Relaxed structures: Fe2Pt3Ni3

In Fe2Pt3Ni3, every Fe atom was replaced by Mn or Co. Each began in the structure of Fe2Pt3Ni3, and the atoms and the lattice relaxed within its symmetry.

Fe2Pt3Ni3 (Cm), spin-polarized, relaxed in PBEsol:
{"group": "Cm", "cell": {"a": 16.923, "b": 2.646, "c": 4.542, "beta": 94.76}, "sites": [["Fe", "2a", 0.0028, 0.5, 0.5103], ["Fe", "2a", 0.005, 0, 0.9937], ["Ni", "2a", 0.1163, 0, 0.374], ["Ni", "2a", 0.1182, 0.5, 0.8713], ["Ni", "2a", 0.3826, 0.5, 0.6281], ["Pt", "2a", 0.2443, 0.5, 0.248], ["Pt", "2a", 0.2467, 0, 0.7458], ["Pt", "2a", 0.3842, 0, 0.1288]]}

Fe2Pt3Ni3 (Cm), spin-polarized, relaxed in HSE06:
{"group": "Cm", "cell": {"a": 16.93, "b": 2.723, "c": 4.674, "beta": 95.01}, "sites": [["Fe", "2a", 0.0041, 0.5, 0.5079], ["Fe", "2a", 0.0052, 0, 0.9973], ["Ni", "2a", 0.1167, 0, 0.3731], ["Ni", "2a", 0.1168, 0.5, 0.8721], ["Ni", "2a", 0.3807, 0.5, 0.6237], ["Pt", "2a", 0.2447, 0.5, 0.2482], ["Pt", "2a", 0.2461, 0, 0.7474], ["Pt", "2a", 0.3858, 0, 0.1302]]}

Mn2Pt3Ni3 (Cm), spin-polarized, not the ground state, relaxed in PBEsol:
{"group": "Cm", "cell": {"a": 16.786, "b": 2.67, "c": 4.587, "beta": 95.0}, "sites": [["Mn", "2a", 0.0029, 0.5, 0.5066], ["Mn", "2a", 0.0055, 0, 0.9975], ["Ni", "2a", 0.1164, 0, 0.375], ["Ni", "2a", 0.1169, 0.5, 0.8711], ["Ni", "2a", 0.3827, 0.5, 0.6269], ["Pt", "2a", 0.2445, 0.5, 0.2492], ["Pt", "2a", 0.2464, 0, 0.7469], ["Pt", "2a", 0.3846, 0, 0.1268]]}

Mn2Pt3Ni3 (Cm), spin-polarized, not the ground state, relaxed in HSE06:
{"group": "Cm", "cell": {"a": 17.09, "b": 2.739, "c": 4.76, "beta": 95.33}, "sites": [["Mn", "2a", 0.4937, 0.5, 0.9979], ["Mn", "2a", 0.4997, 0, 0.4914], ["Ni", "2a", 0.1219, 0, 0.3775], ["Ni", "2a", 0.3788, 0.5, 0.6085], ["Ni", "2a", 0.3788, 0, 0.1442], ["Pt", "2a", 0.1183, 0.5, 0.8747], ["Pt", "2a", 0.2529, 0.5, 0.2514], ["Pt", "2a", 0.2559, 0, 0.7545]]}

Co2Pt3Ni3 (Cm), spin-polarized, relaxed in PBEsol:
{"group": "Cm", "cell": {"a": 16.82, "b": 2.632, "c": 4.523, "beta": 94.77}, "sites": [["Co", "2a", 0.0028, 0.5, 0.5192], ["Co", "2a", 0.0048, 0, 0.9837], ["Ni", "2a", 0.1152, 0, 0.3721], ["Ni", "2a", 0.1183, 0.5, 0.8716], ["Ni", "2a", 0.3828, 0.5, 0.6289], ["Pt", "2a", 0.2441, 0.5, 0.248], ["Pt", "2a", 0.2469, 0, 0.7458], ["Pt", "2a", 0.3851, 0, 0.1307]]}

Co2Pt3Ni3 (Cm), spin-polarized, relaxed in HSE06:
{"group": "Cm", "cell": {"a": 17.287, "b": 2.678, "c": 4.613, "beta": 94.56}, "sites": [["Co", "2a", 0.0011, 0.5, 0.5005], ["Co", "2a", 0.004, 0, 0.9872], ["Ni", "2a", 0.1189, 0, 0.393], ["Ni", "2a", 0.1216, 0.5, 0.8695], ["Ni", "2a", 0.3813, 0.5, 0.6296], ["Pt", "2a", 0.2436, 0.5, 0.2466], ["Pt", "2a", 0.2471, 0, 0.7466], ["Pt", "2a", 0.3825, 0, 0.127]]}
